Relaxed structures: SrMoS3

Hydrostatic pressure was applied to SrMoS3. The atoms and the lattice relaxed at each pressure.

SrMoS3 (Pm-3m), unstable to distortion according to a learned potential, relaxed in BEEF-vdW (VASP):
{"group": "Pm-3m", "cell": {"a": 4.788}, "sites": [["Mo", "1b", 0.5, 0.5, 0.5], ["S", "3c", 0, 0.5, 0.5], ["Sr", "1a", 0, 0, 0]]}

SrMoS3 (Pm-3m), unstable to distortion according to a learned potential, relaxed in WC (Quantum ESPRESSO):
{"group": "Pm-3m", "cell": {"a": 4.715}, "sites": [["Mo", "1b", 0.5, 0.5, 0.5], ["S", "3c", 0, 0.5, 0.5], ["Sr", "1a", 0, 0, 0]]}

SrMoS3 (Pm-3m), unstable to distortion according to a learned potential, relaxed in r2SCAN+SOC (our DFT code):
{"group": "Pm-3m", "cell": {"a": 4.753}, "sites": [["Mo", "1b", 0.5, 0.5, 0.5], ["S", "3c", 0, 0.5, 0.5], ["Sr", "1a", 0, 0, 0]]}

SrMoS3 (Pm-3m), unstable to distortion according to a learned potential, relaxed in HSE03 (our DFT code):
{"group": "Pm-3m", "cell": {"a": 4.732}, "sites": [["Mo", "1b", 0.5, 0.5, 0.5], ["S", "3c", 0, 0.5, 0.5], ["Sr", "1a", 0, 0, 0]]}

SrMoS3 (Pm-3m), unstable to distortion according to a learned potential, relaxed in LDA (SIESTA):
{"group": "Pm-3m", "cell": {"a": 4.685}, "sites": [["Mo", "1b", 0.5, 0.5, 0.5], ["S", "3c", 0, 0.5, 0.5], ["Sr", "1a", 0, 0, 0]]}

SrMoS3 (Pm-3m), at 1.5 GPa, relaxed in r2SCAN (our DFT code):
{"group": "Pm-3m", "cell": {"a": 4.729}, "sites": [["Mo", "1b", 0.5, 0.5, 0.5], ["S", "3c", 0, 0.5, 0.5], ["Sr", "1a", 0, 0, 0]]}

SrMoS3 (Pm-3m), at 1.5 GPa, relaxed in PBEsol (VASP):
{"group": "Pm-3m", "cell": {"a": 4.684}, "sites": [["Mo", "1b", 0.5, 0.5, 0.5], ["S", "3c", 0, 0.5, 0.5], ["Sr", "1a", 0, 0, 0]]}

SrMoS3 (Pm-3m), at 1.5 GPa, relaxed in BEEF-vdW (VASP):
{"group": "Pm-3m", "cell": {"a": 4.761}, "sites": [["Mo", "1b", 0.5, 0.5, 0.5], ["S", "3c", 0, 0.5, 0.5], ["Sr", "1a", 0, 0, 0]]}

SrMoS3 (Pm-3m), at 1.5 GPa, relaxed in r2SCAN+SOC (our DFT code):
{"group": "Pm-3m", "cell": {"a": 4.729}, "sites": [["Mo", "1b", 0.5, 0.5, 0.5], ["S", "3c", 0, 0.5, 0.5], ["Sr", "1a", 0, 0, 0]]}

SrMoS3 (Pm-3m), at 1.5 GPa, relaxed in HSE06 (our DFT code):
{"group": "Pm-3m", "cell": {"a": 4.705}, "sites": [["Mo", "1b", 0.5, 0.5, 0.5], ["S", "3c", 0, 0.5, 0.5], ["Sr", "1a", 0, 0, 0]]}

SrMoS3 (Pm-3m), at 1.5 GPa, relaxed in HSE03 (our DFT code):
{"group": "Pm-3m", "cell": {"a": 4.708}, "sites": [["Mo", "1b", 0.5, 0.5, 0.5], ["S", "3c", 0, 0.5, 0.5], ["Sr", "1a", 0, 0, 0]]}

SrMoS3 (Pm-3m), at 1.5 GPa, relaxed in LDA (SIESTA):
{"group": "Pm-3m", "cell": {"a": 4.664}, "sites": [["Mo", "1b", 0.5, 0.5, 0.5], ["S", "3c", 0, 0.5, 0.5], ["Sr", "1a", 0, 0, 0]]}

SrMoS3 (Pm-3m), at 3 GPa, relaxed in r2SCAN (our DFT code):
{"group": "Pm-3m", "cell": {"a": 4.706}, "sites": [["Mo", "1b", 0.5, 0.5, 0.5], ["S", "3c", 0, 0.5, 0.5], ["Sr", "1a", 0, 0, 0]]}

SrMoS3 (Pm-3m), at 3 GPa, relaxed in PBEsol (VASP):
{"group": "Pm-3m", "cell": {"a": 4.662}, "sites": [["Mo", "1b", 0.5, 0.5, 0.5], ["S", "3c", 0, 0.5, 0.5], ["Sr", "1a", 0, 0, 0]]}

SrMoS3 (Pm-3m), at 3 GPa, relaxed in BEEF-vdW (VASP):
{"group": "Pm-3m", "cell": {"a": 4.736}, "sites": [["Mo", "1b", 0.5, 0.5, 0.5], ["S", "3c", 0, 0.5, 0.5], ["Sr", "1a", 0, 0, 0]]}

SrMoS3 (Pm-3m), at 3 GPa, relaxed in r2SCAN+SOC (our DFT code):
{"group": "Pm-3m", "cell": {"a": 4.706}, "sites": [["Mo", "1b", 0.5, 0.5, 0.5], ["S", "3c", 0, 0.5, 0.5], ["Sr", "1a", 0, 0, 0]]}

SrMoS3 (Pm-3m), at 3 GPa, relaxed in HSE06 (our DFT code):
{"group": "Pm-3m", "cell": {"a": 4.683}, "sites": [["Mo", "1b", 0.5, 0.5, 0.5], ["S", "3c", 0, 0.5, 0.5], ["Sr", "1a", 0, 0, 0]]}

SrMoS3 (Pm-3m), at 3 GPa, relaxed in HSE03 (our DFT code):
{"group": "Pm-3m", "cell": {"a": 4.686}, "sites": [["Mo", "1b", 0.5, 0.5, 0.5], ["S", "3c", 0, 0.5, 0.5], ["Sr", "1a", 0, 0, 0]]}

SrMoS3 (Pm-3m), at 3 GPa, relaxed in LDA (SIESTA):
{"group": "Pm-3m", "cell": {"a": 4.644}, "sites": [["Mo", "1b", 0.5, 0.5, 0.5], ["S", "3c", 0, 0.5, 0.5], ["Sr", "1a", 0, 0, 0]]}

SrMoS3 (Pm-3m), at 4.5 GPa, relaxed in r2SCAN (our DFT code):
{"group": "Pm-3m", "cell": {"a": 4.685}, "sites": [["Mo", "1b", 0.5, 0.5, 0.5], ["S", "3c", 0, 0.5, 0.5], ["Sr", "1a", 0, 0, 0]]}

SrMoS3 (Pm-3m), at 4.5 GPa, relaxed in PBEsol (VASP):
{"group": "Pm-3m", "cell": {"a": 4.642}, "sites": [["Mo", "1b", 0.5, 0.5, 0.5], ["S", "3c", 0, 0.5, 0.5], ["Sr", "1a", 0, 0, 0]]}

SrMoS3 (Pm-3m), at 4.5 GPa, relaxed in BEEF-vdW (VASP):
{"group": "Pm-3m", "cell": {"a": 4.713}, "sites": [["Mo", "1b", 0.5, 0.5, 0.5], ["S", "3c", 0, 0.5, 0.5], ["Sr", "1a", 0, 0, 0]]}

SrMoS3 (Pm-3m), at 4.5 GPa, relaxed in r2SCAN+SOC (our DFT code):
{"group": "Pm-3m", "cell": {"a": 4.685}, "sites": [["Mo", "1b", 0.5, 0.5, 0.5], ["S", "3c", 0, 0.5, 0.5], ["Sr", "1a", 0, 0, 0]]}

SrMoS3 (Pm-3m), at 4.5 GPa, relaxed in HSE06 (our DFT code):
{"group": "Pm-3m", "cell": {"a": 4.663}, "sites": [["Mo", "1b", 0.5, 0.5, 0.5], ["S", "3c", 0, 0.5, 0.5], ["Sr", "1a", 0, 0, 0]]}

SrMoS3 (Pm-3m), at 4.5 GPa, relaxed in HSE03 (our DFT code):
{"group": "Pm-3m", "cell": {"a": 4.666}, "sites": [["Mo", "1b", 0.5, 0.5, 0.5], ["S", "3c", 0, 0.5, 0.5], ["Sr", "1a", 0, 0, 0]]}

SrMoS3 (Pm-3m), at 4.5 GPa, relaxed in LDA (SIESTA):
{"group": "Pm-3m", "cell": {"a": 4.626}, "sites": [["Mo", "1b", 0.5, 0.5, 0.5], ["S", "3c", 0, 0.5, 0.5], ["Sr", "1a", 0, 0, 0]]}

SrMoS3 (Pm-3m), at 6 GPa, relaxed in r2SCAN (our DFT code):
{"group": "Pm-3m", "cell": {"a": 4.665}, "sites": [["Mo", "1b", 0.5, 0.5, 0.5], ["S", "3c", 0, 0.5, 0.5], ["Sr", "1a", 0, 0, 0]]}

SrMoS3 (Pm-3m), at 6 GPa, relaxed in PBEsol (VASP):
{"group": "Pm-3m", "cell": {"a": 4.623}, "sites": [["Mo", "1b", 0.5, 0.5, 0.5], ["S", "3c", 0, 0.5, 0.5], ["Sr", "1a", 0, 0, 0]]}

SrMoS3 (Pm-3m), at 6 GPa, relaxed in BEEF-vdW (VASP):
{"group": "Pm-3m", "cell": {"a": 4.691}, "sites": [["Mo", "1b", 0.5, 0.5, 0.5], ["S", "3c", 0, 0.5, 0.5], ["Sr", "1a", 0, 0, 0]]}

SrMoS3 (Pm-3m), at 6 GPa, relaxed in WC (Quantum ESPRESSO):
{"group": "Pm-3m", "cell": {"a": 4.631}, "sites": [["Mo", "1b", 0.5, 0.5, 0.5], ["S", "3c", 0, 0.5, 0.5], ["Sr", "1a", 0, 0, 0]]}

SrMoS3 (Pm-3m), at 6 GPa, relaxed in r2SCAN+SOC (our DFT code):
{"group": "Pm-3m", "cell": {"a": 4.665}, "sites": [["Mo", "1b", 0.5, 0.5, 0.5], ["S", "3c", 0, 0.5, 0.5], ["Sr", "1a", 0, 0, 0]]}

SrMoS3 (Pm-3m), at 6 GPa, relaxed in HSE06 (our DFT code):
{"group": "Pm-3m", "cell": {"a": 4.644}, "sites": [["Mo", "1b", 0.5, 0.5, 0.5], ["S", "3c", 0, 0.5, 0.5], ["Sr", "1a", 0, 0, 0]]}

SrMoS3 (Pm-3m), at 6 GPa, relaxed in HSE03 (our DFT code):
{"group": "Pm-3m", "cell": {"a": 4.647}, "sites": [["Mo", "1b", 0.5, 0.5, 0.5], ["S", "3c", 0, 0.5, 0.5], ["Sr", "1a", 0, 0, 0]]}

SrMoS3 (Pm-3m), at 6 GPa, relaxed in LDA (SIESTA):
{"group": "Pm-3m", "cell": {"a": 4.608}, "sites": [["Mo", "1b", 0.5, 0.5, 0.5], ["S", "3c", 0, 0.5, 0.5], ["Sr", "1a", 0, 0, 0]]}
